Relaxed structures: YZrTiNi9

Biaxial strain was applied to YZrTiNi9 in the (0001) plane. Positive strain is tensile. The atoms and the rest of the lattice relaxed, so that the only stress is the imposed one.

YZrTiNi9 (R3m), relaxed in r2SCAN+SOC:
{"group": "R3m", "cell": {"a": 4.801, "c": 23.46}, "sites": [["Ni", "3a", 0, 0, 0.3337], ["Ni", "3a", 0, 0, 0.4999], ["Ni", "3a", 0, 0, 0.6663], ["Ni", "9b", 0.0038, 0.5019, 0.9138], ["Ni", "9b", 0.1692, 0.3384, 0.4188], ["Ti", "3a", 0, 0, 0.8616], ["Y", "3a", 0, 0, 0.9985], ["Zr", "3a", 0, 0, 0.142]]}

YZrTiNi9 (R3m), -2% biaxial strain in the (0001) plane, relaxed in r2SCAN:
{"group": "R3m", "cell": {"a": 4.704, "c": 23.823}, "sites": [["Ni", "3a", 0, 0, 0.3334], ["Ni", "3a", 0, 0, 0.4998], ["Ni", "3a", 0, 0, 0.6662], ["Ni", "9b", 0.003, 0.5015, 0.9139], ["Ni", "9b", 0.1686, 0.3373, 0.4183], ["Ti", "3a", 0, 0, 0.8634], ["Y", "3a", 0, 0, 0.9989], ["Zr", "3a", 0, 0, 0.1417]]}

YZrTiNi9 (R3m), -2% biaxial strain in the (0001) plane, relaxed in PBEsol:
{"group": "R3m", "cell": {"a": 4.682, "c": 23.703}, "sites": [["Ni", "3a", 0, 0, 0.3334], ["Ni", "3a", 0, 0, 0.4998], ["Ni", "3a", 0, 0, 0.6662], ["Ni", "9b", 0.003, 0.5015, 0.9139], ["Ni", "9b", 0.1686, 0.3371, 0.4183], ["Ti", "3a", 0, 0, 0.8634], ["Y", "3a", 0, 0, 0.999], ["Zr", "3a", 0, 0, 0.1417]]}

YZrTiNi9 (R3m), -2% biaxial strain in the (0001) plane, relaxed in HSE06:
{"group": "R3m", "cell": {"a": 4.692, "c": 23.975}, "sites": [["Ni", "3a", 0, 0, 0.3342], ["Ni", "3a", 0, 0, 0.5005], ["Ni", "3a", 0, 0, 0.6666], ["Ni", "9b", 0.0042, 0.5021, 0.9148], ["Ni", "9b", 0.1684, 0.3367, 0.4202], ["Ti", "3a", 0, 0, 0.1345], ["Y", "3a", 0, 0, 0.0005], ["Zr", "3a", 0, 0, 0.8589]]}

YZrTiNi9 (R3m), -1% biaxial strain in the (0001) plane, relaxed in r2SCAN:
{"group": "R3m", "cell": {"a": 4.752, "c": 23.638}, "sites": [["Ni", "3a", 0, 0, 0.3336], ["Ni", "3a", 0, 0, 0.4999], ["Ni", "3a", 0, 0, 0.6663], ["Ni", "9b", 0.0033, 0.5017, 0.9139], ["Ni", "9b", 0.1689, 0.3378, 0.4185], ["Ti", "3a", 0, 0, 0.8625], ["Y", "3a", 0, 0, 0.9987], ["Zr", "3a", 0, 0, 0.1418]]}

YZrTiNi9 (R3m), -1% biaxial strain in the (0001) plane, relaxed in PBEsol:
{"group": "R3m", "cell": {"a": 4.73, "c": 23.522}, "sites": [["Ni", "3a", 0, 0, 0.3335], ["Ni", "3a", 0, 0, 0.4998], ["Ni", "3a", 0, 0, 0.6663], ["Ni", "9b", 0.0034, 0.5017, 0.9139], ["Ni", "9b", 0.1688, 0.3376, 0.4186], ["Ti", "3a", 0, 0, 0.8625], ["Y", "3a", 0, 0, 0.9988], ["Zr", "3a", 0, 0, 0.1418]]}

YZrTiNi9 (R3m), -1% biaxial strain in the (0001) plane, relaxed in HSE06:
{"group": "R3m", "cell": {"a": 4.74, "c": 23.78}, "sites": [["Ni", "3a", 0, 0, 0.3335], ["Ni", "3a", 0, 0, 0.4996], ["Ni", "3a", 0, 0, 0.6659], ["Ni", "9b", 0.0038, 0.5019, 0.913], ["Ni", "9b", 0.1691, 0.3381, 0.419], ["Ti", "3a", 0, 0, 0.8644], ["Y", "3a", 0, 0, 0.9993], ["Zr", "3a", 0, 0, 0.1413]]}

YZrTiNi9 (R3m), +1% biaxial strain in the (0001) plane, relaxed in r2SCAN:
{"group": "R3m", "cell": {"a": 4.848, "c": 23.282}, "sites": [["Ni", "3a", 0, 0, 0.3339], ["Ni", "3a", 0, 0, 0.5], ["Ni", "3a", 0, 0, 0.6664], ["Ni", "9b", 0.0042, 0.5021, 0.9138], ["Ni", "9b", 0.1695, 0.3391, 0.4191], ["Ti", "3a", 0, 0, 0.8607], ["Y", "3a", 0, 0, 0.9983], ["Zr", "3a", 0, 0, 0.1422]]}

YZrTiNi9 (R3m), +1% biaxial strain in the (0001) plane, relaxed in PBEsol:
{"group": "R3m", "cell": {"a": 4.825, "c": 23.174}, "sites": [["Ni", "3a", 0, 0, 0.3337], ["Ni", "3a", 0, 0, 0.5], ["Ni", "3a", 0, 0, 0.6662], ["Ni", "9b", 0.0056, 0.5028, 0.9142], ["Ni", "9b", 0.1688, 0.3377, 0.4196], ["Ti", "3a", 0, 0, 0.1392], ["Y", "3a", 0, 0, 0.0015], ["Zr", "3a", 0, 0, 0.8579]]}

YZrTiNi9 (R3m), +1% biaxial strain in the (0001) plane, relaxed in HSE06:
{"group": "R3m", "cell": {"a": 4.836, "c": 23.397}, "sites": [["Ni", "3a", 0, 0, 0.3339], ["Ni", "3a", 0, 0, 0.5002], ["Ni", "3a", 0, 0, 0.6661], ["Ni", "9b", 0.0063, 0.5032, 0.9135], ["Ni", "9b", 0.1692, 0.3383, 0.4206], ["Ti", "3a", 0, 0, 0.1382], ["Y", "3a", 0, 0, 0.0013], ["Zr", "3a", 0, 0, 0.858]]}

YZrTiNi9 (R3m), +2% biaxial strain in the (0001) plane, relaxed in r2SCAN:
{"group": "R3m", "cell": {"a": 4.896, "c": 23.108}, "sites": [["Ni", "3a", 0, 0, 0.3336], ["Ni", "3a", 0, 0, 0.4999], ["Ni", "3a", 0, 0, 0.666], ["Ni", "9b", 0.0065, 0.5033, 0.914], ["Ni", "9b", 0.1691, 0.3382, 0.4196], ["Ti", "3a", 0, 0, 0.1403], ["Y", "3a", 0, 0, 0.0019], ["Zr", "3a", 0, 0, 0.8576]]}

YZrTiNi9 (R3m), +2% biaxial strain in the (0001) plane, relaxed in PBEsol:
{"group": "R3m", "cell": {"a": 4.873, "c": 23.006}, "sites": [["Ni", "3a", 0, 0, 0.3339], ["Ni", "3a", 0, 0, 0.5], ["Ni", "3a", 0, 0, 0.6664], ["Ni", "9b", 0.0049, 0.5025, 0.9137], ["Ni", "9b", 0.1698, 0.3397, 0.4193], ["Ti", "3a", 0, 0, 0.86], ["Y", "3a", 0, 0, 0.9983], ["Zr", "3a", 0, 0, 0.1422]]}

YZrTiNi9 (R3m), +2% biaxial strain in the (0001) plane, relaxed in r2SCAN+SOC:
{"group": "R3m", "cell": {"a": 4.897, "c": 23.11}, "sites": [["Ni", "3a", 0, 0, 0.3336], ["Ni", "3a", 0, 0, 0.4999], ["Ni", "3a", 0, 0, 0.666], ["Ni", "9b", 0.0065, 0.5033, 0.914], ["Ni", "9b", 0.1691, 0.3382, 0.4196], ["Ti", "3a", 0, 0, 0.1403], ["Y", "3a", 0, 0, 0.0019], ["Zr", "3a", 0, 0, 0.8576]]}

YZrTiNi9 (R3m), +2% biaxial strain in the (0001) plane, relaxed in HSE06:
{"group": "R3m", "cell": {"a": 4.884, "c": 23.212}, "sites": [["Ni", "3a", 0, 0, 0.3338], ["Ni", "3a", 0, 0, 0.5], ["Ni", "3a", 0, 0, 0.6659], ["Ni", "9b", 0.0074, 0.5037, 0.9131], ["Ni", "9b", 0.1695, 0.339, 0.4206], ["Ti", "3a", 0, 0, 0.1397], ["Y", "3a", 0, 0, 0.0017], ["Zr", "3a", 0, 0, 0.8577]]}

YZrTiNi9 (R3m), +2% biaxial strain in the (0001) plane, other dimensions held, relaxed in r2SCAN:
{"group": "R3m", "cell": {"a": 4.896, "c": 23.458}, "sites": [["Ni", "3a", 0, 0, 0.3336], ["Ni", "3a", 0, 0, 0.5], ["Ni", "3a", 0, 0, 0.6661], ["Ni", "9b", 0.0058, 0.5029, 0.9141], ["Ni", "9b", 0.1688, 0.3377, 0.4197], ["Ti", "3a", 0, 0, 0.1395], ["Y", "3a", 0, 0, 0.0017], ["Zr", "3a", 0, 0, 0.8576]]}

YZrTiNi9 (R3m), +2% biaxial strain in the (0001) plane, other dimensions held, relaxed in PBEsol:
{"group": "R3m", "cell": {"a": 4.873, "c": 23.346}, "sites": [["Ni", "3a", 0, 0, 0.3338], ["Ni", "3a", 0, 0, 0.5], ["Ni", "3a", 0, 0, 0.6664], ["Ni", "9b", 0.0044, 0.5022, 0.9137], ["Ni", "9b", 0.1695, 0.339, 0.4192], ["Ti", "3a", 0, 0, 0.8606], ["Y", "3a", 0, 0, 0.9984], ["Zr", "3a", 0, 0, 0.1422]]}

YZrTiNi9 (R3m), +2% biaxial strain in the (0001) plane, other dimensions held, relaxed in HSE06:
{"group": "R3m", "cell": {"a": 4.884, "c": 23.587}, "sites": [["Ni", "3a", 0, 0, 0.3339], ["Ni", "3a", 0, 0, 0.5002], ["Ni", "3a", 0, 0, 0.6661], ["Ni", "9b", 0.0065, 0.5033, 0.9133], ["Ni", "9b", 0.1692, 0.3385, 0.4208], ["Ti", "3a", 0, 0, 0.1384], ["Y", "3a", 0, 0, 0.0013], ["Zr", "3a", 0, 0, 0.8578]]}
